Monoclinic Y2Pd2Cu3 from first principles

The starting structure is a calculated one from the Alexandria database (agm005556884).

Method
The geometry is from r2SCAN (VASP, 500 eV cutoff) under symmetry constraints. Values from PBEsol (VASP) and the machine-learned potential PET-MAD-S 1.6 follow a separate relaxation.

Computing times, on virtual CPUs of a shared Intel Xeon server
Method | k-points | One run
r2SCAN (VASP) | 9×9×6 | not given
r2SCAN (GPAW) | 9×9×6 | 6.3 min on 8 CPUs
PBEsol (VASP) | 9×9×6 | not given
PET-MAD-S 1.6 | n/a | under 1 s on 1 CPU
One run is the wall time to compute the 7-atom cell from scratch, at fixed geometry with those k-points, plus any analysis of its bands, orbitals and charges, which differs between methods.

The density of states is a broadened average over interpolated bands, and can be 20% or more from the value at the Fermi level itself.

Structure
The crystal is monoclinic (C2/m). Its primitive cell in extended XYZ format, in Å:
7
Lattice="4.797 -2.1405 0.0055 4.797 2.1405 0.0055 -2.2491 0 5.9813" pbc="T T T"
Cu 0 0 0
Cu 0.053 0 2.543
Cu 7.292 0 3.449
Y 2.829 0 1.479
Y 4.516 0 4.513
Pd 1.676 0 4.737
Pd 5.669 0 1.256

Stability
At 0 K, PET-MAD-S 1.6 finds no imaginary vibration in a supercell of 56 atoms.

Properties
Method | Formation energy (eV/atom) | Volume per atom (Å³) | Bulk modulus (GPa) | Density of states at E_F (states/eV per atom)
r2SCAN | −0.519 | 17.55 | n/a | 0.47
PBEsol | −0.496 | 17.07 | n/a | 0.49
PET-MAD-S 1.6 | −0.517 | 17.53 | 94 | n/a

It has no band gap in r2SCAN.